Computed properties of HfWTi3C5 (R3m)

The starting structure is that of WTi4C5 (R-3m), with 1/4 of the Ti replaced by Hf in one ordered arrangement.

Method
The geometry is from PBE (VASP, 520 eV cutoff) under symmetry constraints. Values from the machine-learned potential PET-OMat-S follow a separate relaxation.

Computing times, on virtual CPUs of a shared server
Method | k-points | One run
PBE (VASP) | 11×11×11 | 3.8 min on 4 CPUs
r2SCAN (VASP) | 11×11×11 | 4.3 min on 12 CPUs
PET-OMat-S | n/a | under 1 s on 1 CPU
One run is the wall time to compute the 10-atom cell from scratch, at fixed geometry with those k-points, plus any analysis of its bands, orbitals and charges, which differs between methods.

The density of states is a broadened average over interpolated bands, and can be 20% or more from the value at the Fermi level itself. The formation energy's elemental references include diamond-cubic C.

Structure
The crystal is trigonal (R3m). Its primitive cell in fractional coordinates:
a, b, c = 3.114, 3.114, 12.858 Å; α, β, γ = 96.96°, 90°, 60°
C 0.3972 0.2056 0.8083
C 0.6 0.7999 0.1999
C 0.9986 0.0028 0.0042
C 0.803 0.394 0.5911
C 0.2016 0.5969 0.3953
Ti 0.9012 0.1976 0.2964
Ti 0.2994 0.4012 0.1018
Ti 0.6974 0.6051 0.9077
Hf 0.0992 0.8017 0.7025
W 0.5024 0.9951 0.4927

Properties
Property | PBE | PET-OMat-S
Formation energy (eV/atom) | −0.730 | −0.721
Volume per atom (Å³) | 10.69 | 10.70
Bulk modulus (GPa) | n/a | 266
Density of states at E_F (states/eV per atom) | 0.24 | n/a

It has no band gap in PBE, and the states at the Fermi level are mainly Ti d, W d and C p.

Stability
At 0 K, PET-OMat-S finds no imaginary vibration in a supercell of 40 atoms.